Relaxed structures: Ta5Ru

Films of Ta5Ru were cut with (100) or (110) faces. Each has the bulk's composition, and bare surfaces. Indices refer to the conventional cell of the ordered crystal (C2/m). On the cubic axes of the simpler crystal in which Ru and Ta aren't told apart, (100) is of the type {100} and (110) is of the type {310}. The in-plane lattice was held at the bulk's, and all atoms relaxed.

The (110) surface of Ta5Ru (C2/m), 9.2 Å film, relaxed in r2SCAN (VASP):
18
Lattice="6.5034 -0.0067 0 -1.6752 5.1448 0 0 0 21.1922" pbc="T T F"
Ta 3.145 4.147 6.634
Ta 0.033 4.224 6.674
Ta -0.03 1.015 7.441
Ru 3.282 0.854 7.596
Ta 1.636 3.011 8.541
Ta 4.825 3.079 8.523
Ta 4.862 0.041 9.528
Ta 1.673 0.031 9.552
Ta -0.002 2.063 10.596
Ru 3.25 2.06 10.596
Ta 4.826 4.089 11.64
Ta 1.637 4.079 11.664
Ta 1.675 1.041 12.669
Ta 4.863 1.109 12.651
Ru 3.217 3.266 13.596
Ta 0.026 3.112 13.751
Ta 4.791 5.041 14.519
Ta 1.679 5.117 14.558

The (110) surface of Ta5Ru (C2/m), 9.2 Å film, relaxed in PBEsol (GPAW):
18
Lattice="6.4506 0.0006 0 -1.6558 5.1064 0 0 0 21.1922" pbc="T T F"
Ta 3.134 4.115 6.652
Ta 0.038 4.176 6.686
Ta -0.021 1.007 7.461
Ru 3.257 0.861 7.605
Ta 4.794 3.053 8.538
Ta 1.628 2.994 8.555
Ta 4.828 0.041 9.534
Ta 1.656 0.031 9.558
Ta 0 2.049 10.596
Ru 3.225 2.049 10.596
Ta 4.795 4.067 11.635
Ta 1.623 4.057 11.658
Ta 4.823 1.103 12.638
Ta 1.657 1.044 12.655
Ru 3.194 3.237 13.587
Ta 0.021 3.09 13.732
Ta 4.757 5.028 14.507
Ta 1.661 5.089 14.541
